Relaxed structures: HgZn3S2Te2

In HgZn3S2Te2, every Zn atom was replaced by Be, Mg or Cd. Each began in the structure of HgZn3S2Te2, and the atoms and the lattice relaxed within its symmetry.

HgZn3S2Te2 (P3m1), relaxed in SG4 (VASP):
{"group": "P3m1", "cell": {"a": 4.088, "c": 13.724}, "sites": [["Hg", "1b", "1/3", "2/3", 0.0207], ["S", "1b", "1/3", "2/3", 0.2024], ["S", "1b", "1/3", "2/3", 0.6824], ["Te", "1c", "2/3", "1/3", 0.4387], ["Te", "1c", "2/3", "1/3", 0.9182], ["Zn", "1b", "1/3", "2/3", 0.5139], ["Zn", "1c", "2/3", "1/3", 0.2471], ["Zn", "1c", "2/3", "1/3", 0.7265]]}

HgZn3S2Te2 (P3m1), relaxed in LDA (VASP):
{"group": "P3m1", "cell": {"a": 4.05, "c": 13.618}, "sites": [["Hg", "1b", "1/3", "2/3", 0.021], ["S", "1b", "1/3", "2/3", 0.2028], ["S", "1b", "1/3", "2/3", 0.682], ["Te", "1c", "2/3", "1/3", 0.4388], ["Te", "1c", "2/3", "1/3", 0.9179], ["Zn", "1b", "1/3", "2/3", 0.5135], ["Zn", "1c", "2/3", "1/3", 0.2475], ["Zn", "1c", "2/3", "1/3", 0.7266]]}

HgZn3S2Te2 (P3m1), relaxed in r2SCAN+SOC (our DFT code):
{"group": "P3m1", "cell": {"a": 4.12, "c": 13.82}, "sites": [["Hg", "1b", "1/3", "2/3", 0.0201], ["S", "1b", "1/3", "2/3", 0.2016], ["S", "1b", "1/3", "2/3", 0.6819], ["Te", "1c", "2/3", "1/3", 0.4389], ["Te", "1c", "2/3", "1/3", 0.9191], ["Zn", "1b", "1/3", "2/3", 0.5134], ["Zn", "1c", "2/3", "1/3", 0.2473], ["Zn", "1c", "2/3", "1/3", 0.7277]]}

HgZn3S2Te2 (P3m1), relaxed in HSE06 (our DFT code):
{"group": "P3m1", "cell": {"a": 4.149, "c": 13.835}, "sites": [["Hg", "1b", "1/3", "2/3", 0.0186], ["S", "1b", "1/3", "2/3", 0.2007], ["S", "1b", "1/3", "2/3", 0.6825], ["Te", "1c", "2/3", "1/3", 0.4389], ["Te", "1c", "2/3", "1/3", 0.9206], ["Zn", "1b", "1/3", "2/3", 0.5132], ["Zn", "1c", "2/3", "1/3", 0.2468], ["Zn", "1c", "2/3", "1/3", 0.7287]]}

HgZn3S2Te2 (P3m1), relaxed in HSEsol (our DFT code):
{"group": "P3m1", "cell": {"a": 4.095, "c": 13.683}, "sites": [["Hg", "1b", "1/3", "2/3", 0.0193], ["S", "1b", "1/3", "2/3", 0.201], ["S", "1b", "1/3", "2/3", 0.6827], ["Te", "1c", "2/3", "1/3", 0.4387], ["Te", "1c", "2/3", "1/3", 0.9201], ["Zn", "1b", "1/3", "2/3", 0.5134], ["Zn", "1c", "2/3", "1/3", 0.2465], ["Zn", "1c", "2/3", "1/3", 0.7283]]}

HgZn3S2Te2 (P3m1), relaxed in optB88-vdW (CP2K):
{"group": "P3m1", "cell": {"a": 4.18, "c": 14.085}, "sites": [["Hg", "1b", "1/3", "2/3", 0.0215], ["S", "1b", "1/3", "2/3", 0.2038], ["S", "1b", "1/3", "2/3", 0.6813], ["Te", "1c", "2/3", "1/3", 0.4394], ["Te", "1c", "2/3", "1/3", 0.9167], ["Zn", "1b", "1/3", "2/3", 0.5139], ["Zn", "1c", "2/3", "1/3", 0.2485], ["Zn", "1c", "2/3", "1/3", 0.7249]]}

HgBe3S2Te2 (P3m1), unstable to distortion according to a learned potential, relaxed in r2SCAN (our DFT code):
{"group": "P3m1", "cell": {"a": 3.473, "c": 17.656}, "sites": [["Be", "1b", "1/3", "2/3", 0.5424], ["Be", "1c", "2/3", "1/3", 0.2546], ["Be", "1c", "2/3", "1/3", 0.6981], ["Hg", "1b", "1/3", "2/3", 0.0372], ["S", "1b", "1/3", "2/3", 0.2521], ["S", "1b", "1/3", "2/3", 0.6588], ["Te", "1c", "2/3", "1/3", 0.4686], ["Te", "1c", "2/3", "1/3", 0.8382]]}

HgBe3S2Te2 (P3m1), unstable to distortion according to a learned potential, relaxed in PBEsol (our DFT code):
{"group": "P3m1", "cell": {"a": 3.439, "c": 16.285}, "sites": [["Be", "1b", "1/3", "2/3", 0.5273], ["Be", "1c", "2/3", "1/3", 0.2758], ["Be", "1c", "2/3", "1/3", 0.6955], ["Hg", "1b", "1/3", "2/3", 0.0526], ["S", "1b", "1/3", "2/3", 0.2509], ["S", "1b", "1/3", "2/3", 0.6528], ["Te", "1c", "2/3", "1/3", 0.4492], ["Te", "1c", "2/3", "1/3", 0.846]]}

HgBe3S2Te2 (P3m1), unstable to distortion according to a learned potential, relaxed in LDA (VASP) (doubtful: it relaxed to a cell whose proportions differ from the given one's by over 8%):
{"group": "P3m1", "cell": {"a": 3.415, "c": 15.887}, "sites": [["Be", "1b", "1/3", "2/3", 0.5252], ["Be", "1c", "2/3", "1/3", 0.2759], ["Be", "1c", "2/3", "1/3", 0.6965], ["Hg", "1b", "1/3", "2/3", 0.0553], ["S", "1b", "1/3", "2/3", 0.2475], ["S", "1b", "1/3", "2/3", 0.653], ["Te", "1c", "2/3", "1/3", 0.4466], ["Te", "1c", "2/3", "1/3", 0.85]]}

HgBe3S2Te2 (P3m1), unstable to distortion according to a learned potential, relaxed in r2SCAN+SOC (our DFT code):
{"group": "P3m1", "cell": {"a": 3.474, "c": 17.606}, "sites": [["Be", "1b", "1/3", "2/3", 0.5423], ["Be", "1c", "2/3", "1/3", 0.2541], ["Be", "1c", "2/3", "1/3", 0.6984], ["Hg", "1b", "1/3", "2/3", 0.0371], ["S", "1b", "1/3", "2/3", 0.2517], ["S", "1b", "1/3", "2/3", 0.6591], ["Te", "1c", "2/3", "1/3", 0.4684], ["Te", "1c", "2/3", "1/3", 0.8389]]}

HgBe3S2Te2 (P3m1), unstable to distortion according to a learned potential, relaxed in HSE06 (our DFT code):
{"group": "P3m1", "cell": {"a": 3.459, "c": 18.471}, "sites": [["Be", "1b", "1/3", "2/3", 0.5478], ["Be", "1c", "2/3", "1/3", 0.257], ["Be", "1c", "2/3", "1/3", 0.696], ["Hg", "1b", "1/3", "2/3", 0.0287], ["S", "1b", "1/3", "2/3", 0.2549], ["S", "1b", "1/3", "2/3", 0.6589], ["Te", "1c", "2/3", "1/3", 0.4774], ["Te", "1c", "2/3", "1/3", 0.8294]]}

HgBe3S2Te2 (P3m1), unstable to distortion according to a learned potential, relaxed in HSEsol (our DFT code):
{"group": "P3m1", "cell": {"a": 3.432, "c": 16.538}, "sites": [["Be", "1b", "1/3", "2/3", 0.5293], ["Be", "1c", "2/3", "1/3", 0.2743], ["Be", "1c", "2/3", "1/3", 0.6946], ["Hg", "1b", "1/3", "2/3", 0.0508], ["S", "1b", "1/3", "2/3", 0.2531], ["S", "1b", "1/3", "2/3", 0.6528], ["Te", "1c", "2/3", "1/3", 0.4526], ["Te", "1c", "2/3", "1/3", 0.8426]]}

HgMg3S2Te2 (P3m1), relaxed in LDA (VASP):
{"group": "P3m1", "cell": {"a": 4.266, "c": 13.823}, "sites": [["Hg", "1b", "1/3", "2/3", 0.0162], ["Mg", "1b", "1/3", "2/3", 0.5153], ["Mg", "1c", "2/3", "1/3", 0.2349], ["Mg", "1c", "2/3", "1/3", 0.7282], ["S", "1b", "1/3", "2/3", 0.1986], ["S", "1b", "1/3", "2/3", 0.6905], ["Te", "1c", "2/3", "1/3", 0.4364], ["Te", "1c", "2/3", "1/3", 0.9299]]}

HgMg3S2Te2 (P3m1), relaxed in r2SCAN+SOC (our DFT code):
{"group": "P3m1", "cell": {"a": 4.311, "c": 14.078}, "sites": [["Hg", "1b", "1/3", "2/3", 0.0161], ["Mg", "1b", "1/3", "2/3", 0.5149], ["Mg", "1c", "2/3", "1/3", 0.2364], ["Mg", "1c", "2/3", "1/3", 0.7294], ["S", "1b", "1/3", "2/3", 0.1975], ["S", "1b", "1/3", "2/3", 0.6889], ["Te", "1c", "2/3", "1/3", 0.4368], ["Te", "1c", "2/3", "1/3", 0.93]]}

HgMg3S2Te2 (P3m1), relaxed in HSE06 (our DFT code):
{"group": "P3m1", "cell": {"a": 4.316, "c": 14.069}, "sites": [["Hg", "1b", "1/3", "2/3", 0.0156], ["Mg", "1b", "1/3", "2/3", 0.515], ["Mg", "1c", "2/3", "1/3", 0.2368], ["Mg", "1c", "2/3", "1/3", 0.7294], ["S", "1b", "1/3", "2/3", 0.1973], ["S", "1b", "1/3", "2/3", 0.6889], ["Te", "1c", "2/3", "1/3", 0.4371], ["Te", "1c", "2/3", "1/3", 0.9299]]}

HgMg3S2Te2 (P3m1), relaxed in HSEsol (our DFT code):
{"group": "P3m1", "cell": {"a": 4.287, "c": 13.922}, "sites": [["Hg", "1b", "1/3", "2/3", 0.0155], ["Mg", "1b", "1/3", "2/3", 0.5151], ["Mg", "1c", "2/3", "1/3", 0.2355], ["Mg", "1c", "2/3", "1/3", 0.7294], ["S", "1b", "1/3", "2/3", 0.1971], ["S", "1b", "1/3", "2/3", 0.6899], ["Te", "1c", "2/3", "1/3", 0.4367], ["Te", "1c", "2/3", "1/3", 0.9308]]}

HgCd3S2Te2 (P3m1), relaxed in SG4 (VASP):
{"group": "P3m1", "cell": {"a": 4.358, "c": 14.303}, "sites": [["Cd", "1b", "1/3", "2/3", 0.5137], ["Cd", "1c", "2/3", "1/3", 0.2374], ["Cd", "1c", "2/3", "1/3", 0.7358], ["Hg", "1b", "1/3", "2/3", 0.0138], ["S", "1b", "1/3", "2/3", 0.1911], ["S", "1b", "1/3", "2/3", 0.69], ["Te", "1c", "2/3", "1/3", 0.4346], ["Te", "1c", "2/3", "1/3", 0.9335]]}

HgCd3S2Te2 (P3m1), relaxed in LDA (VASP):
{"group": "P3m1", "cell": {"a": 4.312, "c": 14.192}, "sites": [["Cd", "1b", "1/3", "2/3", 0.5135], ["Cd", "1c", "2/3", "1/3", 0.2381], ["Cd", "1c", "2/3", "1/3", 0.736], ["Hg", "1b", "1/3", "2/3", 0.014], ["S", "1b", "1/3", "2/3", 0.1913], ["S", "1b", "1/3", "2/3", 0.6896], ["Te", "1c", "2/3", "1/3", 0.4346], ["Te", "1c", "2/3", "1/3", 0.933]]}

HgCd3S2Te2 (P3m1), relaxed in r2SCAN+SOC (our DFT code):
{"group": "P3m1", "cell": {"a": 4.391, "c": 14.425}, "sites": [["Cd", "1b", "1/3", "2/3", 0.5134], ["Cd", "1c", "2/3", "1/3", 0.2372], ["Cd", "1c", "2/3", "1/3", 0.7365], ["Hg", "1b", "1/3", "2/3", 0.0136], ["S", "1b", "1/3", "2/3", 0.1905], ["S", "1b", "1/3", "2/3", 0.6898], ["Te", "1c", "2/3", "1/3", 0.4346], ["Te", "1c", "2/3", "1/3", 0.9344]]}

HgCd3S2Te2 (P3m1), relaxed in HSEsol (our DFT code):
{"group": "P3m1", "cell": {"a": 4.344, "c": 14.254}, "sites": [["Cd", "1b", "1/3", "2/3", 0.5133], ["Cd", "1c", "2/3", "1/3", 0.2374], ["Cd", "1c", "2/3", "1/3", 0.7369], ["Hg", "1b", "1/3", "2/3", 0.0132], ["S", "1b", "1/3", "2/3", 0.1905], ["S", "1b", "1/3", "2/3", 0.6897], ["Te", "1c", "2/3", "1/3", 0.4346], ["Te", "1c", "2/3", "1/3", 0.9342]]}

HgCd3S2Te2 (P3m1), relaxed in optB88-vdW (CP2K):
{"group": "P3m1", "cell": {"a": 4.446, "c": 14.691}, "sites": [["Cd", "1b", "1/3", "2/3", 0.5137], ["Cd", "1c", "2/3", "1/3", 0.2386], ["Cd", "1c", "2/3", "1/3", 0.7351], ["Hg", "1b", "1/3", "2/3", 0.0151], ["S", "1b", "1/3", "2/3", 0.1922], ["S", "1b", "1/3", "2/3", 0.6889], ["Te", "1c", "2/3", "1/3", 0.4347], ["Te", "1c", "2/3", "1/3", 0.9317]]}

HgCd3S2Te2 (P3m1), held on the lattice of HgZn3S2Te2, relaxed in LDA (VASP):
{"group": "P3m1", "cell": {"a": 4.05, "c": 13.618}, "sites": [["Cd", "1b", "1/3", "2/3", 0.5167], ["Cd", "1c", "2/3", "1/3", 0.2372], ["Cd", "1c", "2/3", "1/3", 0.7344], ["Hg", "1b", "1/3", "2/3", 0.0182], ["S", "1b", "1/3", "2/3", 0.1934], ["S", "1b", "1/3", "2/3", 0.691], ["Te", "1c", "2/3", "1/3", 0.4308], ["Te", "1c", "2/3", "1/3", 0.9283]]}

HgCd3S2Te2 (P3m1), held on the lattice of HgZn3S2Te2, relaxed in r2SCAN+SOC (our DFT code):
{"group": "P3m1", "cell": {"a": 4.12, "c": 13.819}, "sites": [["Cd", "1b", "1/3", "2/3", 0.5164], ["Cd", "1c", "2/3", "1/3", 0.2364], ["Cd", "1c", "2/3", "1/3", 0.7353], ["Hg", "1b", "1/3", "2/3", 0.0175], ["S", "1b", "1/3", "2/3", 0.1923], ["S", "1b", "1/3", "2/3", 0.6911], ["Te", "1c", "2/3", "1/3", 0.4309], ["Te", "1c", "2/3", "1/3", 0.93]]}

HgCd3S2Te2 (P3m1), held on the lattice of HgZn3S2Te2, relaxed in HSE06 (our DFT code):
{"group": "P3m1", "cell": {"a": 4.15, "c": 13.836}, "sites": [["Cd", "1b", "1/3", "2/3", 0.5157], ["Cd", "1c", "2/3", "1/3", 0.2365], ["Cd", "1c", "2/3", "1/3", 0.7355], ["Hg", "1b", "1/3", "2/3", 0.0166], ["S", "1b", "1/3", "2/3", 0.1924], ["S", "1b", "1/3", "2/3", 0.691], ["Te", "1c", "2/3", "1/3", 0.4316], ["Te", "1c", "2/3", "1/3", 0.9307]]}

HgCd3S2Te2 (P3m1), held on the lattice of HgZn3S2Te2, relaxed in HSEsol (our DFT code):
{"group": "P3m1", "cell": {"a": 4.095, "c": 13.684}, "sites": [["Cd", "1b", "1/3", "2/3", 0.5161], ["Cd", "1c", "2/3", "1/3", 0.2364], ["Cd", "1c", "2/3", "1/3", 0.7352], ["Hg", "1b", "1/3", "2/3", 0.0171], ["S", "1b", "1/3", "2/3", 0.1926], ["S", "1b", "1/3", "2/3", 0.6911], ["Te", "1c", "2/3", "1/3", 0.4313], ["Te", "1c", "2/3", "1/3", 0.9301]]}
